Bi4Sb2Te9 (Cm)

The starting structure is that of Bi2Te3 (R-3m), with 1/3 of the Bi replaced by Sb in one ordered arrangement.

Structure relaxed by PBE+D3(BJ) in a DFT program. Relaxed separately: the machine-learned potential PET-MAD-S 1.6+D3(BJ).

Computing times, on virtual CPUs of a shared Intel Xeon (Granite Rapids) server
Method | k-points | One run
PBE+D3(BJ) | 6×3×6 | 1.8 min on 8 CPUs
r2SCAN+D4 | 6×3×6 | 4.7 min on 2 CPUs
PET-MAD-S 1.6+D3(BJ) | n/a | under 1 s on 1 CPU
One run is the wall time to compute the 15-atom cell from scratch, at fixed geometry with those k-points, plus any analysis of its bands, orbitals and charges, which differs between methods.

Spin-orbit coupling is left out of the properties listed below, though the crystal holds Bi and Te.

data_Bi4Sb2Te9
_symmetry_space_group_name_H-M 'Cm'
_symmetry_Int_Tables_number 8
_cell_length_a 22.599
_cell_length_b 4.347
_cell_length_c 10.374
_cell_angle_alpha 90
_cell_angle_beta 104.02
_cell_angle_gamma 90
loop_
_atom_site_label
_atom_site_fract_x
_atom_site_fract_y
_atom_site_fract_z
Sb1 0.1345 0 0.1987
Sb2 0.799 0 0.1996
Te1 0.2627 0 0.366
Te2 0.002 0 0.0023
Te3 0.0692 0 0.6222
Te4 0.9267 0 0.3711
Te5 0.6671 0 0.0043
Te6 0.7374 0 0.6282
Te7 0.5998 0 0.3671
Te8 0.3322 0 0.0059
Te9 0.4023 0 0.6298
Bi1 0.1994 0 0.8004
Bi2 0.8673 0 0.8058
Bi3 0.5338 0 0.7981
Bi4 0.4665 0 0.2005

At 0 K, PET-MAD-S 1.6+D3(BJ) finds no imaginary vibration in a supercell of 60 atoms.

Property | Method and value
Band gap (eV) | PBE+D3(BJ) gives 0.15
Formation energy (eV/atom) | PBE+D3(BJ) gives −0.194, PET-MAD-S 1.6+D3(BJ) gives −0.243
Volume per atom (Å³) | PBE+D3(BJ) gives 32.96, PET-MAD-S 1.6+D3(BJ) gives 34.32
Bulk modulus (GPa) | PET-MAD-S 1.6+D3(BJ) gives 28

The PBE+D3(BJ) gap is so narrow that the bands may be crossed or inverted.

A sample of this composition has been made, with a cell that fits R-3m (Serrano-Sánchez et al., 2017).